Relaxed structures: Be3MgO4

In Be3MgO4, one Mg atom in 8 was replaced by Cu or Ga. All runs used one cell of 64 atoms, in which the atoms and the lattice relaxed.

Be3MgO4 (I-42m), relaxed in r2SCAN:
{"group": "I-42m", "cell": {"a": 4.032, "c": 7.801}, "sites": [["Be", "2a", 0, 0, 0], ["Be", "4d", 0, 0.5, 0.25], ["Mg", "2b", 0, 0, 0.5], ["O", "8i", 0.2227, 0.2227, 0.136]]}

Cu substituting for Mg in Be3MgO4 (I-42m), 1 in 8, spin-polarized, relaxed in r2SCAN:
{"group": "I-42m", "cell": {"a": 8.082, "c": 15.52}, "sites": [["Be", "4d", 0, 0.5, 0.25], ["Be", "4e", 0, 0, 0.2494], ["Be", "8i", 0.2488, 0.2488, 0.5013], ["Be", "16j", 0.0007, 0.2498, 0.3748], ["Be", "16j", 0.001, 0.2496, 0.1239], ["Cu", "2a", 0, 0, 0], ["Mg", "2b", 0, 0, 0.5], ["Mg", "4c", 0, 0.5, 0], ["Mg", "8i", 0.2496, 0.2496, 0.2495], ["O", "8i", 0.1109, 0.1109, 0.181], ["O", "8i", 0.111, 0.111, 0.6823], ["O", "8i", 0.1383, 0.1383, 0.4319], ["O", "8i", 0.1415, 0.1415, 0.9341], ["O", "16j", 0.1111, 0.3877, 0.8181], ["O", "16j", 0.1375, 0.3607, 0.5684]]}

Cu substituting for Mg in Be3MgO4 (I-42m), 1 in 8, spin-polarized, relaxed in PBE:
{"group": "I-42m", "cell": {"a": 8.15, "c": 15.656}, "sites": [["Be", "4d", 0, 0.5, 0.25], ["Be", "4e", 0, 0, 0.2495], ["Be", "8i", 0.2488, 0.2488, 0.5013], ["Be", "16j", 0.0008, 0.2498, 0.3748], ["Be", "16j", 0.0014, 0.2494, 0.1239], ["Cu", "2a", 0, 0, 0], ["Mg", "2b", 0, 0, 0.5], ["Mg", "4c", 0, 0.5, 0], ["Mg", "8i", 0.2497, 0.2497, 0.2496], ["O", "8i", 0.1108, 0.1108, 0.181], ["O", "8i", 0.1109, 0.1109, 0.6823], ["O", "8i", 0.1385, 0.1385, 0.4318], ["O", "8i", 0.142, 0.142, 0.9339], ["O", "16j", 0.1108, 0.3878, 0.8182], ["O", "16j", 0.1376, 0.3604, 0.5685]]}

Ga substituting for Mg in Be3MgO4 (I-42m), 1 in 8, spin-polarized, relaxed in r2SCAN:
{"group": "I-42m", "cell": {"a": 8.086, "c": 15.645}, "sites": [["Be", "4d", 0, 0.5, 0.25], ["Be", "4e", 0, 0, 0.2502], ["Be", "8i", 0.2485, 0.2485, 0.5004], ["Be", "16j", 0, 0.2497, 0.6252], ["Be", "16j", 0.0021, 0.2517, 0.126], ["Ga", "2a", 0, 0, 0], ["Mg", "2b", 0, 0, 0.5], ["Mg", "4c", 0, 0.5, 0], ["Mg", "8i", 0.2493, 0.2493, 0.751], ["O", "8i", 0.1115, 0.1115, 0.6822], ["O", "8i", 0.1121, 0.1121, 0.1828], ["O", "8i", 0.1379, 0.1379, 0.4319], ["O", "8i", 0.1432, 0.1432, 0.9287], ["O", "16j", 0.1104, 0.3889, 0.3178], ["O", "16j", 0.138, 0.3607, 0.568]]}

Ga substituting for Mg in Be3MgO4 (I-42m), 1 in 8, spin-polarized, relaxed in PBE:
{"group": "I-42m", "cell": {"a": 8.154, "c": 15.784}, "sites": [["Be", "4d", 0, 0.5, 0.25], ["Be", "4e", 0, 0, 0.2502], ["Be", "8i", 0.2485, 0.2485, 0.5005], ["Be", "16j", 0.0001, 0.2497, 0.3748], ["Be", "16j", 0.0023, 0.2517, 0.126], ["Ga", "2a", 0, 0, 0], ["Mg", "2b", 0, 0, 0.5], ["Mg", "4c", 0, 0.5, 0], ["Mg", "8i", 0.2492, 0.2492, 0.751], ["O", "8i", 0.1112, 0.1112, 0.6821], ["O", "8i", 0.112, 0.112, 0.1827], ["O", "8i", 0.1381, 0.1381, 0.4318], ["O", "8i", 0.1434, 0.1434, 0.9287], ["O", "16j", 0.1103, 0.3891, 0.3179], ["O", "16j", 0.1381, 0.3605, 0.5681]]}
